Relaxed structures: LaRhO3

Films of LaRhO3 with (100) faces were cut to different thicknesses. Each has the bulk's composition, and bare surfaces. The in-plane lattice was held at the bulk's, and all atoms relaxed.

LaRhO3 (Pnma), relaxed in LDA (VASP):
{"group": "Pnma", "cell": {"a": 5.712, "b": 7.778, "c": 5.384}, "sites": [["La", "4c", 0.0678, 0.75, 0.019], ["O", "4c", 0.0218, 0.25, 0.4027], ["O", "8d", 0.1993, 0.0489, 0.809], ["Rh", "4b", 0, 0, 0.5]]}

The (100) surface of LaRhO3 (Pnma), 5.7 Å film, relaxed in LDA (VASP):
20
Lattice="7.778 0 0 0 5.3832 0 0 0 18.132" pbc="T T F"
O 0.113 3.723 6.642
O 3.776 3.723 6.642
La 5.833 2.769 7.144
O 1.944 0.426 7.473
La 1.944 2.799 7.782
Rh 0.063 5.296 7.787
Rh 3.826 5.296 7.787
O 5.833 4.853 8.037
O 4.238 1.706 8.587
O 7.429 1.706 8.587
O 0.349 4.398 9.545
O 3.54 4.398 9.545
O 1.944 2.161 10.095
La 5.833 0.108 10.35
Rh 3.952 2.605 10.345
Rh 7.715 2.605 10.345
O 5.833 3.118 10.659
La 1.944 0.077 10.988
O 4.002 1.032 11.49
O 7.665 1.032 11.49

The (100) surface of LaRhO3 (Pnma), 8.6 Å film, relaxed in LDA (VASP):
30
Lattice="7.778 0 0 0 5.3832 0 0 0 20.9883" pbc="T T F"
O 0.132 3.592 6.667
O 3.757 3.592 6.667
La 5.833 2.605 7.189
O 1.944 0.379 7.468
Rh 0.073 5.241 7.702
Rh 3.816 5.241 7.702
La 1.944 2.724 7.847
O 5.833 4.836 7.78
O 4.285 1.655 8.766
O 7.382 1.655 8.766
O 0.309 4.377 9.461
O 3.58 4.377 9.461
La 5.833 0.097 10.091
O 1.944 2.193 10.219
Rh 0 2.692 10.494
Rh 3.889 2.692 10.494
O 5.833 3.19 10.769
La 1.944 5.287 10.897
O 4.198 1.007 11.527
O 7.469 1.007 11.527
O 0.396 3.728 12.223
O 3.493 3.728 12.223
La 5.833 2.659 13.142
O 1.944 0.548 13.208
Rh 3.962 0.142 13.286
Rh 7.705 0.142 13.286
O 5.833 5.004 13.521
La 1.944 2.779 13.799
O 4.021 1.791 14.321
O 7.646 1.791 14.321

The (100) surface of LaRhO3 (Pnma), 11.4 Å film, relaxed in LDA (VASP):
40
Lattice="7.778 0 0 0 5.3832 0 0 0 23.8446" pbc="T T F"
O 0.133 3.606 6.668
O 3.756 3.606 6.668
La 5.833 2.663 7.206
O 1.944 0.389 7.472
O 5.833 4.913 7.728
Rh 0.081 5.251 7.717
Rh 3.808 5.251 7.717
La 1.944 2.739 7.83
O 4.261 1.672 8.758
O 7.406 1.672 8.758
O 0.317 4.428 9.5
O 3.572 4.428 9.5
La 5.833 0.185 10.088
O 1.944 2.218 10.217
Rh 0.005 2.717 10.457
Rh 3.884 2.717 10.457
O 5.833 3.251 10.583
La 1.944 5.369 10.926
O 4.269 1.072 11.652
O 7.398 1.072 11.652
O 0.38 3.763 12.193
O 3.509 3.763 12.193
La 5.833 2.677 12.919
O 1.944 0.559 13.261
Rh 3.894 0.025 13.388
Rh 7.773 0.025 13.388
O 5.833 4.91 13.627
La 1.944 2.876 13.757
O 4.206 1.737 14.344
O 7.461 1.737 14.344
O 0.372 4.363 15.087
O 3.517 4.363 15.087
La 5.833 0.047 16.014
O 1.944 2.221 16.116
Rh 3.97 2.559 16.128
Rh 7.697 2.559 16.128
O 5.833 3.081 16.373
La 1.944 5.354 16.639
O 4.022 0.914 17.176
O 7.645 0.914 17.176
